Computed properties of BaCdPt2In (F222)

BaCdPt2In was built from BaMgPt2In (I-4m2) by replacing Mg by Cd.

Method
The geometry is from r2SCAN (our DFT code, 500 eV cutoff) under symmetry constraints. Values from the hybrid HSE06 (our DFT code), PBEsol (our DFT code) and the machine-learned potential SevenNet-l3i5 follow a separate relaxation.

Computing times, on virtual CPUs of a shared AMD EPYC server
Method | k-points | One run
r2SCAN (our DFT code) | 9×9×9 | 2.3 min on 1 CPU
PBEsol (our DFT code) | 9×9×9 | 80 s on 1 CPU
r2SCAN+D3(BJ)-ATM (our DFT code) | 9×9×9 | 54 s on 1 CPU
OFR2 (VASP) | 9×9×9 | not given
HSE06 (our DFT code) | 7×7×7 | 60 s on 6 CPUs
HSEsol (our DFT code) | 7×7×7 | 63 s on 6 CPUs
SevenNet-l3i5 | n/a | under 1 s on 1 CPU
One run is the wall time to compute the 5-atom cell from scratch, at fixed geometry with those k-points, plus any analysis of its bands, orbitals and charges, which differs between methods.

To within 0.02 Å, the relaxed crystal has the higher symmetry I-4m2. In a test of crystals so near a higher symmetry, about one in twenty had stopped over 1 meV per atom short of its minimum. HSE06 tends to make a metal's bands too wide and its moments too large, so a GGA is often nearer to measurement. The density of states is a broadened average over interpolated bands, and can be 20% or more from the value at the Fermi level itself.

Structure
The crystal is orthorhombic (F222). Its primitive cell in POSCAR format:
BaCdPt2In
1.0
2.2418 2.2418 5.9677
2.2424 -2.2424 5.9677
4.4841 -0.0006 0
Cd In Ba Pt
1 1 1 2
Direct
0.25 0.25 0.25
0.75 0.75 0.75
0 0 0
0.3882 0.3882 0.6118
0.6118 0.6118 0.3882

Properties
Formation energy (eV/atom): r2SCAN gives −0.719, HSE06 gives −0.703, PBEsol gives −0.590, SevenNet-l3i5 gives −0.634
Volume per atom (Å³): r2SCAN gives 24.00, HSE06 gives 24.14, PBEsol gives 23.28, SevenNet-l3i5 gives 24.83
Bulk modulus (GPa): HSE06 gives 77, PBEsol gives 86, SevenNet-l3i5 gives 74
Density of states at E_F (states/eV per atom): r2SCAN gives 0.45, HSE06 gives 0.40, PBEsol gives 0.46
Shear modulus (GPa): PBEsol gives 23, SevenNet-l3i5 gives 18
Debye temperature from elasticity (K): PBEsol gives 171, SevenNet-l3i5 gives 155

It has no band gap in r2SCAN. It has none in HSE06 or HSEsol either.

Stability
At 0 K, r2SCAN finds no imaginary vibration at the zone centre.